Computed properties of AlInGa2SbAs3 (R3m)

AlInGa2SbAs3 was modelled from In2Ga2PAs3 (R3m; itself made from InAs by substitution) by replacing P by Sb, then making a 1 + 1 superlattice of In and Al (0001) planes (on the ordered crystal's own axes).

Method
Structure relaxed by PBE in the program VASP. Relaxed separately: the machine-learned potential SevenNet-0+D3(BJ) and r2SCAN (VASP).

Computing times, on virtual CPUs of a shared server
Method | k-points | Work | Runs | Total CPU time
PBE (VASP) | 6×6×1 or 7×7×7 | 5 cells of 8 to 24 atoms, relaxed | 38 | 4.1 h
r2SCAN (VASP) | 7×7×7 | 3 cells of 8 atoms, relaxed | 26 | 2.4 h
HSE06 (VASP) | 4×4×4 | 3 cells of 8 atoms, fixed geometry | 3 | 7.4 h
SevenNet-0+D3(BJ) | n/a | 5 cells of 8 to 24 atoms, relaxed, some with phonons and elastic constants | 242 | 3.8 min
This crystal was computed as one of a series. A total includes any relaxation, mostly from another method's geometry, and further runs for band edges, spin states, other properties or references, whose cells and meshes can differ.

Structure
Trigonal, R3m (No. 160, hexagonal axes), with a = 4.212 Å, c = 41.677 Å
Sb 3a (0, 0, 0.4952)
Ga 3a (0, 0, 0.4308), 3a (0, 0, 0.9413)
As 3a (0, 0, 0.0015), 3a (0, 0, 0.7460), 3a (0, 0, 0.2563)
Al 3a (0, 0, 0.6862)
In 3a (0, 0, 0.1927)

Al has 4 As at 2.49 to 2.55 Å; In has 1 As at 2.65 and 3 Sb at 2.75 Å.

Properties
Property | Method and value
Formation energy (eV/atom) | PBE gives −0.244, SevenNet-0+D3(BJ) gives −0.224, r2SCAN gives −0.351
Volume per atom (Å³) | PBE gives 26.69, SevenNet-0+D3(BJ) gives 25.42, r2SCAN gives 25.72
Bulk modulus (GPa) | SevenNet-0+D3(BJ) gives 54

It has no band gap in PBE.

Stability
At 0 K, SevenNet-0+D3(BJ) finds a vibration that is very soft or unstable.